Crystal record: Ba2SrCaSe3S (Pm)

This crystal was derived from Ba2SrCaSe4 (P2/m) by replacing 25% of the Se by S in an ordered pattern.

Method
Structure relaxed by HSE06 in our DFT code. Relaxed separately: r2SCAN (our DFT code) and the machine-learned potential PET-MAD-S 1.6.

Computing times, on virtual CPUs of a shared AMD EPYC server
Method | k-points | One run
HSE06 (our DFT code) | 4×6×4 | 78 s on 4 CPUs
r2SCAN (our DFT code) | 4×6×4 | 1.9 min on 1 CPU
GLLB-SC (GPAW) | 4×6×4 | not given
r2SCAN-L (VASP) | 4×6×4 | not given
DSH (our DFT code) | 2×4×2 | 2 min on 1 CPU
PET-MAD-S 1.6 | n/a | under 1 s on 1 CPU
One run is the wall time to compute the 8-atom cell from scratch, at fixed geometry with those k-points, plus any analysis of its bands, orbitals and charges, which differs between methods. One run of DSH (our DFT code) leaves out the run for its permittivity.

The formation energy's elemental references include the S8 molecule.

Structure
The crystal is monoclinic (Pm). Its primitive cell in extended XYZ format, in Å:
8
Lattice="7.7369 0 -0.0092 0 4.4568 0 -2.5861 0 7.3126" pbc="T T T"
Ca 2.541 0 3.672
S 0.032 0 5.359
Se 5.118 0 1.943
Se 1.332 2.228 1.988
Se 3.822 2.228 5.322
Sr -1.257 2.228 3.694
Ba -2.564 0 7.295
Ba 1.256 2.228 7.261

Sr has 2 S at 3.07 and 4 Se at 3.10 to 3.14 Å; Ca has 1 S at 3.02 and 5 Se at 3.04 to 3.10 Å.

Stability
At 0 K, PBEsol in our DFT code finds no imaginary vibration at the zone centre. Its HSE06 energy of mixing from Ba2SrCaSe4 and Ba2SrCaS4 in the P2/m structure is +4 meV/atom.

Properties
Property | HSE06 | r2SCAN | PET-MAD-S 1.6
Band gap (eV) | 2.85 | 2.38 | n/a
Formation energy (eV/atom) | −2.246 | −2.357 | −2.385
Volume per atom (Å³) | 31.51 | 31.60 | 31.48
Bulk modulus (GPa) | n/a | n/a | 45
Harmonic-mean hole mass (m_e) | 0.49 | 0.52 | n/a
Shear modulus (GPa) | n/a | n/a | 28

In HSE06 the gap is nearly direct. GLLB-SC in the program GPAW disagrees on the band gap, giving 4.05 eV.